Relaxed structures: InGaO3

One point defect at a time was put into InGaO3: Ga-on-In antisite; H interstitial. The perfect cell has 40 atoms. Its lattice was held, and the atoms relaxed.

A neutral Ga-on-In antisite in InGaO3 (R32), 40-atom cell, relaxed in PBEsol:
{"group": "R3", "cell": {"a": 10.556, "c": 13.904}, "sites": [["Ga", "3a", 0, 0, 0.3936], ["Ga", "3a", 0, 0, 0.6044], ["Ga", "3a", 0, 0, 0.8953], ["Ga", "9b", 0.0054, 0.5034, 0.6046], ["Ga", "9b", 0.1654, 0.3349, 0.7265], ["In", "3a", 0, 0, 0.1082], ["In", "9b", 0.0002, 0.4991, 0.8925], ["In", "9b", 0.1675, 0.8291, 0.4432], ["O", "9b", 0.0011, 0.8607, 0.4995], ["O", "9b", 0.0034, 0.1725, 0.3327], ["O", "9b", 0.0068, 0.6708, 0.3342], ["O", "9b", 0.0251, 0.8463, 0.8388], ["O", "9b", 0.0289, 0.334, 0.8314], ["O", "9b", 0.157, 0.0016, 0.9978], ["O", "9b", 0.1637, 0.6957, 0.8325], ["O", "9b", 0.1658, 0.495, 0.3325]]}

A neutral H interstitial in InGaO3 (R32), 40-atom cell, relaxed in PBEsol:
41
Lattice="-5.2781 3.0473 -4.6347 5.2781 3.0473 -4.6347 0 -6.0947 -4.6347" pbc="T T T"
In 0.017 0.013 -12.365
O -0.701 1.799 -11.569
O -1.159 -1.521 -11.531
O 1.915 -0.279 -11.533
Ga -2.677 -1.349 -10.134
Ga 0.036 3.059 -10.097
Ga 2.668 -1.508 -10.042
O -1.758 0.093 -9.261
O -1.764 3.022 -9.253
O 3.612 -3.031 -9.234
O 0.849 -1.586 -9.24
O 0.944 1.529 -9.237
O 0.871 4.601 -9.205
Ga 0.011 0.011 -8.392
In -2.638 1.519 -7.806
In 2.677 1.492 -7.764
In 0.073 -3.047 -7.715
O 1.977 -3.25 -6.954
O -0.748 -1.276 -6.99
O -1.145 -4.539 -6.948
O -3.789 0.013 -6.933
O 1.438 0.031 -6.932
O -0.756 1.297 -6.887
O -3.338 3.294 -6.903
O 1.997 3.259 -6.873
In 0.083 3.068 -6.159
In -2.631 -1.52 -6.122
In 2.666 -1.441 -6.141
H -2.294 2.616 -5.571
Ga -0.008 0.025 -5.452
O -1.881 2.978 -4.732
O 0.869 -4.577 -4.631
O -1.762 -2.997 -4.608
O 0.937 -1.509 -4.641
O -1.78 -0.049 -4.603
O 0.863 1.596 -4.594
Ga 0.024 -3.031 -3.752
Ga 2.682 1.527 -3.779
Ga -2.67 1.433 -3.641
O -0.703 -1.771 -2.287
In 0.011 0.009 -1.475
